Relaxed structures: Cs4KCuO2Se

In Cs4KCuO2Se, one Se atom in 4 was replaced by Br or I. All runs used one cell of 36 atoms, in which the atoms and the lattice relaxed.

Cs4KCuO2Se (P4/mmm), relaxed in PBEsol (our DFT code):
{"group": "P4/mmm", "cell": {"a": 5.862, "c": 8.699}, "sites": [["Cs", "4i", 0, 0.5, 0.259], ["Cu", "1b", 0, 0, 0.5], ["K", "1a", 0, 0, 0], ["O", "2g", 0, 0, 0.2948], ["Se", "1c", 0.5, 0.5, 0]]}

Cs4KCuO2Se (P4/mmm), relaxed in r2SCAN+D4 (our DFT code):
{"group": "P4/mmm", "cell": {"a": 5.924, "c": 8.745}, "sites": [["Cs", "4i", 0, 0.5, 0.26], ["Cu", "1b", 0, 0, 0.5], ["K", "1a", 0, 0, 0], ["O", "2g", 0, 0, 0.2956], ["Se", "1c", 0.5, 0.5, 0]]}

Cs4KCuO2Se (P4/mmm), relaxed in r2SCANh (our DFT code):
{"group": "P4/mmm", "cell": {"a": 5.932, "c": 8.76}, "sites": [["Cs", "4i", 0, 0.5, 0.2595], ["Cu", "1b", 0, 0, 0.5], ["K", "1a", 0, 0, 0], ["O", "2g", 0, 0, 0.296], ["Se", "1c", 0.5, 0.5, 0]]}

Br substituting for Se in Cs4KCuO2Se (P4/mmm), 1 in 4, spin-polarized, relaxed in r2SCAN (our DFT code):
{"group": "I4/mmm", "cell": {"a": 11.934, "c": 17.512}, "sites": [["Br", "2b", 0, 0, 0.5], ["Cs", "16n", 0, 0.2534, 0.1364], ["Cs", "16n", 0, 0.2593, 0.371], ["Cu", "8f", 0.25, 0.25, 0.25], ["K", "8h", 0.2308, 0.2308, 0], ["O", "16m", 0.2487, 0.2487, 0.3526], ["Se", "2a", 0, 0, 0], ["Se", "4c", 0, 0.5, 0]]}

Br substituting for Se in Cs4KCuO2Se (P4/mmm), 1 in 4, spin-polarized, relaxed in PBEsol (our DFT code):
{"group": "I4/mmm", "cell": {"a": 11.773, "c": 17.385}, "sites": [["Br", "2b", 0, 0, 0.5], ["Cs", "16n", 0, 0.252, 0.1348], ["Cs", "16n", 0, 0.2611, 0.37], ["Cu", "8f", 0.25, 0.25, 0.25], ["K", "8h", 0.2345, 0.2345, 0], ["O", "16m", 0.2486, 0.2486, 0.353], ["Se", "2a", 0, 0, 0], ["Se", "4c", 0, 0.5, 0]]}

Br substituting for Se in Cs4KCuO2Se (P4/mmm), 1 in 4, spin-polarized, relaxed in r2SCAN+D4 (our DFT code):
{"group": "I4/mmm", "cell": {"a": 11.89, "c": 17.465}, "sites": [["Br", "2a", 0, 0, 0], ["Cs", "16n", 0, 0.2537, 0.3634], ["Cs", "16n", 0, 0.2589, 0.1288], ["Cu", "8f", 0.25, 0.25, 0.25], ["K", "8h", 0.2304, 0.2304, 0.5], ["O", "16m", 0.2486, 0.2486, 0.1472], ["Se", "2b", 0, 0, 0.5], ["Se", "4c", 0, 0.5, 0]]}

Br substituting for Se in Cs4KCuO2Se (P4/mmm), 1 in 4, spin-polarized, relaxed in r2SCANh (our DFT code):
{"group": "I4/mmm", "cell": {"a": 11.906, "c": 17.505}, "sites": [["Br", "2b", 0, 0, 0.5], ["Cs", "16n", 0, 0.2532, 0.1361], ["Cs", "16n", 0, 0.2592, 0.3709], ["Cu", "8f", 0.25, 0.25, 0.25], ["K", "8h", 0.2314, 0.2314, 0], ["O", "16m", 0.2486, 0.2486, 0.3525], ["Se", "2a", 0, 0, 0], ["Se", "4c", 0, 0.5, 0]]}

Br substituting for Se in Cs4KCuO2Se (P4/mmm), 1 in 4, spin-polarized, relaxed in HSE06 (VASP):
{"group": "I4/mmm", "cell": {"a": 11.96, "c": 17.655}, "sites": [["Br", "2a", 0, 0, 0], ["Cs", "16n", 0, 0.2521, 0.3653], ["Cs", "16n", 0, 0.2606, 0.129], ["Cu", "8f", 0.25, 0.25, 0.25], ["K", "8h", 0.2336, 0.2336, 0.5], ["O", "16m", 0.2485, 0.2485, 0.1474], ["Se", "2b", 0, 0, 0.5], ["Se", "4c", 0, 0.5, 0]]}

I substituting for Se in Cs4KCuO2Se (P4/mmm), 1 in 4, spin-polarized, relaxed in r2SCAN (our DFT code):
{"group": "I4/mmm", "cell": {"a": 11.967, "c": 17.583}, "sites": [["Cs", "16n", 0, 0.2468, 0.1292], ["Cs", "16n", 0, 0.2714, 0.3612], ["Cu", "8f", 0.25, 0.25, 0.25], ["I", "2b", 0, 0, 0.5], ["K", "8h", 0.2495, 0.2495, 0.5], ["O", "16m", 0.2491, 0.2491, 0.3522], ["Se", "2a", 0, 0, 0], ["Se", "4c", 0, 0.5, 0]]}

I substituting for Se in Cs4KCuO2Se (P4/mmm), 1 in 4, spin-polarized, relaxed in PBEsol (our DFT code):
{"group": "I4/mmm", "cell": {"a": 11.798, "c": 17.437}, "sites": [["Cs", "16n", 0, 0.2456, 0.3729], ["Cs", "16n", 0, 0.2739, 0.1402], ["Cu", "8f", 0.25, 0.25, 0.25], ["I", "2a", 0, 0, 0], ["K", "8h", 0.2444, 0.2444, 0], ["O", "16m", 0.249, 0.249, 0.1472], ["Se", "2b", 0, 0, 0.5], ["Se", "4c", 0, 0.5, 0]]}

I substituting for Se in Cs4KCuO2Se (P4/mmm), 1 in 4, spin-polarized, relaxed in r2SCAN+D4 (our DFT code):
{"group": "I4/mmm", "cell": {"a": 11.92, "c": 17.544}, "sites": [["Cs", "16n", 0, 0.2467, 0.1292], ["Cs", "16n", 0, 0.2714, 0.3611], ["Cu", "8f", 0.25, 0.25, 0.25], ["I", "2b", 0, 0, 0.5], ["K", "8h", 0.2492, 0.2492, 0.5], ["O", "16m", 0.249, 0.249, 0.3523], ["Se", "2a", 0, 0, 0], ["Se", "4c", 0, 0.5, 0]]}

I substituting for Se in Cs4KCuO2Se (P4/mmm), 1 in 4, spin-polarized, relaxed in r2SCANh (our DFT code):
{"group": "I4/mmm", "cell": {"a": 11.939, "c": 17.575}, "sites": [["Cs", "16n", 0, 0.247, 0.3707], ["Cs", "16n", 0, 0.2709, 0.1384], ["Cu", "8f", 0.25, 0.25, 0.25], ["I", "2a", 0, 0, 0], ["K", "8h", 0.2497, 0.2497, 0.5], ["O", "16m", 0.2491, 0.2491, 0.1479], ["Se", "2b", 0, 0, 0.5], ["Se", "4c", 0, 0.5, 0]]}

I substituting for Se in Cs4KCuO2Se (P4/mmm), 1 in 4, spin-polarized, relaxed in HSE06 (VASP):
{"group": "I4/mmm", "cell": {"a": 12.002, "c": 17.703}, "sites": [["Cs", "16n", 0, 0.2462, 0.1278], ["Cs", "16n", 0, 0.2719, 0.362], ["Cu", "8f", 0.25, 0.25, 0.25], ["I", "2b", 0, 0, 0.5], ["K", "8h", 0.2484, 0.2484, 0.5], ["O", "16m", 0.2491, 0.2491, 0.3523], ["Se", "2a", 0, 0, 0], ["Se", "4c", 0, 0.5, 0]]}
